Relaxed structures: LaPt2PdSi2

Films of LaPt2PdSi2 were cut with (10-10) or (11-20) faces. Each has the bulk's composition, and bare surfaces. Indices refer to the conventional cell of the ordered crystal (P-3m1). The in-plane lattice was held at the bulk's, and all atoms relaxed.

LaPt2PdSi2 (P-3m1), relaxed in PBEsol:
{"group": "P-3m1", "cell": {"a": 4.203, "c": 6.929}, "sites": [["La", "1a", 0, 0, 0], ["Pd", "1b", 0, 0, 0.5], ["Pt", "2d", "1/3", "2/3", 0.2991], ["Si", "2d", "1/3", "2/3", 0.673]]}

LaPt2PdSi2 (P-3m1), relaxed in r2SCAN+SOC:
{"group": "P-3m1", "cell": {"a": 4.209, "c": 7.057}, "sites": [["La", "1a", 0, 0, 0], ["Pd", "1b", 0, 0, 0.5], ["Pt", "2d", "1/3", "2/3", 0.3007], ["Si", "2d", "1/3", "2/3", 0.6713]]}

The (10-10) surface of LaPt2PdSi2 (P-3m1), 10.9 Å film, relaxed in r2SCAN:
18
Lattice="4.2135 0 0 0 7.0542 0 0 0 22.7051" pbc="T T F"
Si 0 4.746 6.552
Pt 0 2.284 6.752
La 2.107 0.125 7.434
Pd 2.107 3.95 7.502
Si 0 2.263 9.007
Pt 0 5.003 8.98
Si 2.107 4.733 10.072
Pt 2.107 2.156 10.153
La 0 0 11.353
Pd 0 3.527 11.353
Si 2.107 2.321 12.633
Pt 2.107 4.898 12.552
Pt 0 2.052 13.725
Si 0 4.791 13.698
Pd 2.107 3.104 15.204
La 2.107 6.929 15.271
Pt 0 4.77 15.953
Si 0 2.308 16.153

The (10-10) surface of LaPt2PdSi2 (P-3m1), 10.9 Å film, relaxed in PBEsol:
18
Lattice="4.2031 0 0 0 6.929 0 0 0 22.7051" pbc="T T F"
Si 0 4.533 6.577
Pt 0 2.097 6.708
La 2.102 0.041 7.505
Pd 2.102 3.729 7.582
Si 0 2.247 8.981
Pt 0 4.894 8.98
Pt 2.102 2.09 10.133
Si 2.102 4.667 10.109
La 0 0 11.353
Pd 0 3.465 11.353
Si 2.102 2.262 12.596
Pt 2.102 4.839 12.572
Pt 0 2.035 13.725
Si 0 4.683 13.724
Pd 2.102 3.2 15.123
La 2.102 6.888 15.201
Pt 0 4.832 15.998
Si 0 2.396 16.128

The (10-10) surface of LaPt2PdSi2 (P-3m1), 10.9 Å film, relaxed in r2SCAN+SOC:
18
Lattice="4.2086 0 0 0 7.0578 0 0 0 22.7051" pbc="T T F"
Si 0 4.695 6.56
Pt 0 2.247 6.743
La 2.104 0.097 7.451
Pd 2.104 3.897 7.532
Si 0 2.264 9.002
Pt 0 4.994 8.979
Si 2.104 4.738 10.08
Pt 2.104 2.154 10.152
La 0 0 11.353
Pd 0 3.529 11.353
Si 2.104 2.32 12.625
Pt 2.104 4.904 12.553
Pt 0 2.063 13.726
Si 0 4.794 13.703
Pd 2.104 3.161 15.173
La 2.104 6.96 15.254
Pt 0 4.811 15.962
Si 0 2.363 16.145

The (11-20) surface of LaPt2PdSi2 (P-3m1), 10.5 Å film, relaxed in r2SCAN:
30
Lattice="7.0542 0 0 0 7.2981 0 0 0 21.4049" pbc="T T F"
Si 2.477 1.25 6.529
La 0 3.649 6.454
Si 4.577 6.048 6.529
Pt 4.907 1.162 6.586
Pd 3.527 3.649 6.566
Pt 2.147 6.136 6.586
La 0 0 8.512
Pt 2.09 2.419 8.621
Si 4.743 2.442 8.574
Si 2.312 4.856 8.574
Pt 4.964 4.879 8.621
Pd 3.527 0 8.807
Si 2.305 1.181 10.702
Pt 5.055 1.29 10.702
La 0 3.649 10.702
Pd 3.527 3.649 10.702
Pt 1.999 6.008 10.702
Si 4.749 6.117 10.702
Pd 3.527 0 12.598
Pt 2.09 2.419 12.784
Si 4.743 2.442 12.831
Si 2.312 4.856 12.831
Pt 4.964 4.879 12.784
La 0 0 12.893
Pt 4.907 1.162 14.819
Pd 3.527 3.649 14.839
Pt 2.147 6.136 14.819
Si 2.477 1.25 14.876
Si 4.577 6.048 14.876
La 0 3.649 14.95

The (11-20) surface of LaPt2PdSi2 (P-3m1), 10.5 Å film, relaxed in PBEsol:
30
Lattice="6.929 0 0 0 7.28 0 0 0 21.4049" pbc="T T F"
Si 2.439 1.242 6.535
La 0 3.64 6.484
Si 4.49 6.038 6.535
Pt 4.86 1.168 6.576
Pd 3.465 3.64 6.579
Pt 2.069 6.112 6.576
La 0 0 8.524
Pt 2.035 2.412 8.626
Si 4.661 2.437 8.576
Si 2.268 4.843 8.576
Pt 4.894 4.867 8.626
Pd 3.465 0 8.77
Si 2.255 1.178 10.702
Pt 4.948 1.277 10.702
La 0 3.64 10.702
Pd 3.465 3.64 10.702
Pt 1.981 6.003 10.702
Si 4.674 6.102 10.702
Pd 3.465 0 12.634
Pt 2.035 2.412 12.779
Si 4.661 2.437 12.829
Si 2.268 4.843 12.829
Pt 4.894 4.867 12.779
La 0 0 12.881
Pt 4.86 1.168 14.828
Pd 3.465 3.64 14.826
Pt 2.069 6.112 14.828
Si 2.439 1.242 14.87
La 0 3.64 14.921
Si 4.49 6.038 14.87

The (11-20) surface of LaPt2PdSi2 (P-3m1), 10.5 Å film, relaxed in r2SCAN+SOC:
30
Lattice="7.0578 0 0 0 7.2894 0 0 0 21.4049" pbc="T T F"
Si 2.494 1.232 6.541
La 0 3.645 6.461
Si 4.564 6.057 6.541
Pt 4.924 1.176 6.588
Pd 3.529 3.645 6.567
Pt 2.134 6.114 6.588
La 0 0 8.51
Pt 2.091 2.417 8.621
Si 4.744 2.441 8.579
Si 2.314 4.848 8.579
Pt 4.967 4.872 8.621
Pd 3.529 0 8.789
Si 2.304 1.181 10.702
Pt 5.043 1.281 10.702
La 0 3.645 10.702
Pd 3.529 3.645 10.702
Pt 2.015 6.008 10.702
Si 4.754 6.109 10.702
Pd 3.529 0 12.616
Pt 2.091 2.417 12.783
Si 4.744 2.441 12.826
Si 2.314 4.848 12.826
Pt 4.967 4.872 12.783
La 0 0 12.895
Pt 4.924 1.176 14.817
Pd 3.529 3.645 14.838
Pt 2.134 6.114 14.817
Si 2.494 1.232 14.864
La 0 3.645 14.944
Si 4.564 6.057 14.864
